Relaxed structures: Ga2Se3

The amount of Rh in Ga2Se3 was varied, by putting it in place of one Ga atom (site 1 of 2) in cells of 30 and 10 atoms. In each cell the atoms and the lattice relaxed.

Rh substituting for Ga (site 1 of 2) in Ga2Se3 (Cc), 8.33% Rh, relaxed in r2SCAN:
30
Lattice="-1.2505 -5.8074 -6.2892 -1.3523 5.9017 -6.3566 8.7879 -0.0399 -6.2747" pbc="T T T"
Ga 5.217 -0.928 -15.793
Se 3.809 0.946 -15.068
Ga 3.93 -2.908 -12.668
Ga 7.304 2.937 -12.66
Ga 4.12 1.034 -12.638
Se 6.284 -2.887 -11.995
Se 2.784 -0.884 -11.881
Se 2.915 3.071 -11.947
Se 6.361 5.086 -11.946
Se 6.286 1.019 -11.759
Se -0.377 0.849 -11.65
Ga 6.245 -2.918 -9.534
Ga -0.495 -2.846 -9.459
Ga 2.835 3.021 -9.492
Ga 3.095 -0.988 -9.444
Se -1.528 2.917 -8.851
Se 5.201 2.869 -8.83
Se 1.876 -3.015 -8.726
Se 1.756 0.945 -8.735
Se 5.279 -0.983 -8.612
Se -1.423 -0.869 -8.599
Se 1.807 4.943 -8.616
Rh -1.038 -4.685 -6.339
Ga 1.894 -3.015 -6.255
Ga 2.063 0.966 -6.304
Se 0.729 -0.959 -5.565
Se 0.874 3.001 -5.63
Se 4.245 0.946 -5.478
Ga 0.967 -0.911 -3.115
Se -0.442 0.983 -2.42

Rh substituting for Ga (site 1 of 2) in Ga2Se3 (Cc), 8.33% Rh, relaxed in PBEsol:
30
Lattice="-1.2391 -5.7356 -6.2335 -1.313 5.798 -6.2772 8.6668 -0.0319 -6.218" pbc="T T T"
Ga 5.139 -0.941 -15.652
Se 3.708 0.914 -14.933
Ga 3.901 -2.874 -12.546
Ga 4.072 1.009 -12.509
Ga 7.218 2.871 -12.52
Se 6.267 -2.795 -11.914
Se 6.234 5.016 -11.855
Se 2.688 -0.881 -11.779
Se 2.919 3.08 -11.845
Se 6.234 0.929 -11.603
Se -0.377 0.796 -11.425
Ga 6.176 -2.877 -9.457
Ga -0.478 -2.825 -9.364
Ga 2.82 2.966 -9.398
Ga 3.045 -0.996 -9.348
Se 5.181 2.745 -8.758
Se -1.449 2.784 -8.764
Se 1.883 -3.061 -8.658
Se 1.685 0.92 -8.653
Se 5.229 -0.94 -8.495
Se -1.38 -0.825 -8.501
Se 1.818 4.89 -8.477
Rh -1.019 -4.637 -6.298
Ga 1.846 -2.994 -6.19
Ga 2.052 0.954 -6.232
Se 0.91 3.023 -5.584
Se 0.668 -0.936 -5.527
Se 4.236 0.893 -5.388
Ga 0.942 -0.901 -3.082
Se -0.495 0.966 -2.396

Rh substituting for Ga (site 1 of 2) in Ga2Se3 (Cc), 25% Rh, relaxed in r2SCAN:
10
Lattice="-1.9679 -0.0109 6.2385 6.5266 -0.0222 0.0648 3.245 5.9499 0.0142" pbc="T T T"
Ga 3.107 2.911 0.063
Se 5.511 3.051 0.658
Se 8.592 4.986 0.776
Se 2.08 0.921 0.972
Ga 5.297 2.981 3.12
Ga 2.199 4.964 3.141
Se 4.128 0.95 3.823
Se 1.098 2.878 3.84
Se 4.373 4.959 4.016
Rh 4.587 0.989 6.221

Rh substituting for Ga (site 1 of 2) in Ga2Se3 (Cc), 25% Rh, relaxed in PBEsol:
10
Lattice="-1.9562 0.0349 6.143 6.4439 -0.0158 0.0497 3.2088 5.8029 0.052" pbc="T T T"
Ga 3.067 2.818 0.108
Se 5.497 3.049 0.613
Se 8.421 4.911 0.727
Se 2.073 0.824 1.074
Ga 5.231 2.951 3.062
Ga 2.144 4.859 3.108
Se 3.998 0.96 3.755
Se 1.101 2.749 3.789
Se 4.321 4.931 3.998
Rh 4.569 1.029 6.107
